Relaxed structures: In2Ga3AlN6

Biaxial strain was applied to In2Ga3AlN6 in the (100) plane. Positive strain is tensile. Indices refer to the conventional cell of the ordered crystal (Cm). On the hexagonal axes of the simpler crystal in which Al and Ga aren't told apart, (100) is of the type {0001}. The atoms and the rest of the lattice relaxed, so that the only stress is the imposed one.

In2Ga3AlN6 (Cm), -1.5% biaxial strain in the (100) plane, relaxed in PBEsol (VASP):
{"group": "Cm", "cell": {"a": 17.243, "b": 3.227, "c": 5.587, "beta": 108.87}, "sites": [["Al", "2a", 0.1612, 0, 0.494], ["Ga", "2a", 0.004, 0, 0.005], ["Ga", "2a", 0.0043, 0.5, 0.5031], ["Ga", "2a", 0.1609, 0.5, 0.9944], ["In", "2a", 0.3307, 0.5, 0.498], ["In", "2a", 0.3309, 0, 0.9973], ["N", "2a", 0.0424, 0.5, 0.8757], ["N", "2a", 0.0454, 0, 0.3785], ["N", "2a", 0.1976, 0.5, 0.3712], ["N", "2a", 0.1986, 0, 0.8583], ["N", "2a", 0.387, 0, 0.3869], ["N", "2a", 0.3871, 0.5, 0.8876]]}

In2Ga3AlN6 (Cm), -0.75% biaxial strain in the (100) plane, relaxed in PBEsol (VASP):
{"group": "Cm", "cell": {"a": 17.199, "b": 3.252, "c": 5.63, "beta": 109.08}, "sites": [["Al", "2a", 0.1614, 0, 0.4943], ["Ga", "2a", 0.0042, 0, 0.0052], ["Ga", "2a", 0.0045, 0.5, 0.5033], ["Ga", "2a", 0.1612, 0.5, 0.9947], ["In", "2a", 0.3312, 0.5, 0.4985], ["In", "2a", 0.3314, 0, 0.9977], ["N", "2a", 0.0421, 0.5, 0.8754], ["N", "2a", 0.045, 0, 0.3782], ["N", "2a", 0.1974, 0.5, 0.3712], ["N", "2a", 0.1984, 0, 0.8581], ["N", "2a", 0.3865, 0, 0.3864], ["N", "2a", 0.3867, 0.5, 0.8871]]}

In2Ga3AlN6 (Cm), +0.75% biaxial strain in the (100) plane, relaxed in PBEsol (VASP):
{"group": "Cm", "cell": {"a": 17.113, "b": 3.301, "c": 5.715, "beta": 109.48}, "sites": [["Al", "2a", 0.1618, 0, 0.4948], ["Ga", "2a", 0.0045, 0, 0.0054], ["Ga", "2a", 0.0048, 0.5, 0.5036], ["Ga", "2a", 0.1618, 0.5, 0.9951], ["In", "2a", 0.3321, 0.5, 0.4995], ["In", "2a", 0.3324, 0, 0.9986], ["N", "2a", 0.0416, 0.5, 0.8749], ["N", "2a", 0.0444, 0, 0.3776], ["N", "2a", 0.197, 0.5, 0.3711], ["N", "2a", 0.198, 0, 0.8576], ["N", "2a", 0.3856, 0, 0.3855], ["N", "2a", 0.386, 0.5, 0.8863]]}

In2Ga3AlN6 (Cm), +1.5% biaxial strain in the (100) plane, relaxed in PBEsol (VASP):
{"group": "Cm", "cell": {"a": 17.072, "b": 3.325, "c": 5.757, "beta": 109.68}, "sites": [["Al", "2a", 0.1619, 0, 0.495], ["Ga", "2a", 0.0047, 0, 0.0056], ["Ga", "2a", 0.0049, 0.5, 0.5038], ["Ga", "2a", 0.162, 0.5, 0.9953], ["In", "2a", 0.3326, 0.5, 0.5], ["In", "2a", 0.3329, 0, 0.999], ["N", "2a", 0.0414, 0.5, 0.8747], ["N", "2a", 0.0441, 0, 0.3773], ["N", "2a", 0.1969, 0.5, 0.3711], ["N", "2a", 0.1979, 0, 0.8573], ["N", "2a", 0.3852, 0, 0.3851], ["N", "2a", 0.3856, 0.5, 0.8859]]}

In2Ga3AlN6 (Cm), +1.5% biaxial strain in the (100) plane, other dimensions held, relaxed in PBEsol (VASP):
{"group": "Cm", "cell": {"a": 17.184, "b": 3.325, "c": 5.757, "beta": 109.55}, "sites": [["Al", "2a", 0.1618, 0, 0.4948], ["Ga", "2a", 0.0045, 0, 0.0054], ["Ga", "2a", 0.0047, 0.5, 0.5036], ["Ga", "2a", 0.1618, 0.5, 0.995], ["In", "2a", 0.3324, 0.5, 0.4998], ["In", "2a", 0.3327, 0, 0.9989], ["N", "2a", 0.0416, 0.5, 0.8749], ["N", "2a", 0.0443, 0, 0.3775], ["N", "2a", 0.1971, 0.5, 0.3713], ["N", "2a", 0.1981, 0, 0.8575], ["N", "2a", 0.3854, 0, 0.3853], ["N", "2a", 0.3858, 0.5, 0.8861]]}
